Relaxed structures: AgAl

In AgAl, every Al atom was replaced by In or Pt. Each began in the structure of AgAl, and the atoms and the lattice relaxed within its symmetry.

AgAl (P-6m2), relaxed in PBEsol (VASP):
{"group": "P-6m2", "cell": {"a": 2.918, "c": 4.387}, "sites": [["Ag", "1d", "1/3", "2/3", 0.5], ["Al", "1a", 0, 0, 0]]}

AgAl (P-6m2), relaxed in BLYP (SIESTA):
{"group": "P-6m2", "cell": {"a": 3.058, "c": 4.509}, "sites": [["Ag", "1d", "1/3", "2/3", 0.5], ["Al", "1a", 0, 0, 0]]}

AgIn (P-6m2), relaxed in PBEsol (VASP):
{"group": "P-6m2", "cell": {"a": 3.17, "c": 4.57}, "sites": [["Ag", "1d", "1/3", "2/3", 0.5], ["In", "1a", 0, 0, 0]]}

AgPt (P-6m2), relaxed in PBEsol (VASP):
{"group": "P-6m2", "cell": {"a": 2.757, "c": 4.753}, "sites": [["Ag", "1d", "1/3", "2/3", 0.5], ["Pt", "1a", 0, 0, 0]]}

AgPt (P-6m2), relaxed in PBE (ABINIT):
{"group": "P-6m2", "cell": {"a": 2.801, "c": 4.846}, "sites": [["Ag", "1d", "1/3", "2/3", 0.5], ["Pt", "1a", 0, 0, 0]]}

AgPt (P-6m2), relaxed in BLYP (SIESTA):
{"group": "P-6m2", "cell": {"a": 2.871, "c": 4.962}, "sites": [["Ag", "1d", "1/3", "2/3", 0.5], ["Pt", "1a", 0, 0, 0]]}

AgPt (P-6m2), held on the lattice of AgAl, relaxed in PBEsol (VASP):
{"group": "P-6m2", "cell": {"a": 2.918, "c": 4.388}, "sites": [["Ag", "1d", "1/3", "2/3", 0.5], ["Pt", "1a", 0, 0, 0]]}

AgPt (P-6m2), held on the lattice of AgAl, relaxed in PBE (ABINIT):
{"group": "P-6m2", "cell": {"a": 2.962, "c": 4.451}, "sites": [["Ag", "1d", "1/3", "2/3", 0.5], ["Pt", "1a", 0, 0, 0]]}
